Computed properties of In7GaSe5S3 (P3m1)

The starting structure is that of InSe (P6_3/mmc), with 3/8 of the Se replaced by S and 1/8 of the In replaced by Ga in one ordered arrangement.

Method
The geometry is from r2SCAN+D3(BJ) (our DFT code, 500 eV cutoff) under symmetry constraints. Values from rVV10 (our DFT code) and the machine-learned potential PET-OMAD-S+D3(BJ) follow a separate relaxation.

Computing times, on virtual CPUs of a shared AMD EPYC server
Method | k-points | One run
r2SCAN+D3(BJ) (our DFT code) | 7×7×1 | 1.8 min on 1 CPU
r2SCAN+D3(BJ) (VASP) | 7×7×1 | not given
rVV10 (our DFT code) | 7×7×1 | 66 s on 1 CPU
r2SCAN+D4 (VASP) | 7×7×1 | not given
mTASK (VASP) | 7×7×1 | not given
HSE06+D3 (VASP) | 3×3×1 | not given
DD-r2SCANH (our DFT code) | 4×4×1 | 2 min on 2 CPUs
G0W0@r2SCAN (VASP) | 4×4×1 | not given
evGW@r2SCAN (VASP) | 4×4×1 | not given
PET-OMAD-S+D3(BJ) | n/a | under 1 s on 1 CPU
One run is the wall time to compute the 16-atom cell from scratch, at fixed geometry with those k-points, plus any analysis of its bands, orbitals and charges, which differs between methods. One run of DD-r2SCANH (our DFT code) leaves out the run for its permittivity. Semilocal runs correct the energies, forces and stresses of HSE06+D3 (VASP) for a coarse k-mesh, and a single run's time leaves them out.

The formation energy's elemental references include the S8 molecule.

Structure
The crystal is trigonal (P3m1). Its primitive cell in POSCAR format:
In7GaSe5S3
1.0
1.9633 3.4006 0
-3.9267 0 0
0 0 33.2818
S Ga Se In
3 1 5 7
Direct
0.3333 0.6667 0.0555
0.3333 0.6667 0.1955
0.6667 0.3333 0.4472
0.6667 0.3333 0.1682
0.6667 0.3333 0.29
0.6667 0.3333 0.7994
0.3333 0.6667 0.5409
0.3333 0.6667 0.7035
0.6667 0.3333 0.962
0.3333 0.6667 0.4132
0.3333 0.6667 0.3295
0.6667 0.3333 0.0893
0.6667 0.3333 0.6639
0.3333 0.6667 0.9225
0.3333 0.6667 0.839
0.6667 0.3333 0.5804

Stability
At 0 K, rVV10 finds no imaginary vibration at the zone centre.

Properties
Formation energy (eV/atom): r2SCAN+D3(BJ) gives −0.683, rVV10 gives −0.522, PET-OMAD-S+D3(BJ) gives −0.481
Bulk modulus (GPa): rVV10 gives 29, PET-OMAD-S+D3(BJ) gives 37
Shear modulus (GPa): rVV10 gives 14, PET-OMAD-S+D3(BJ) gives 17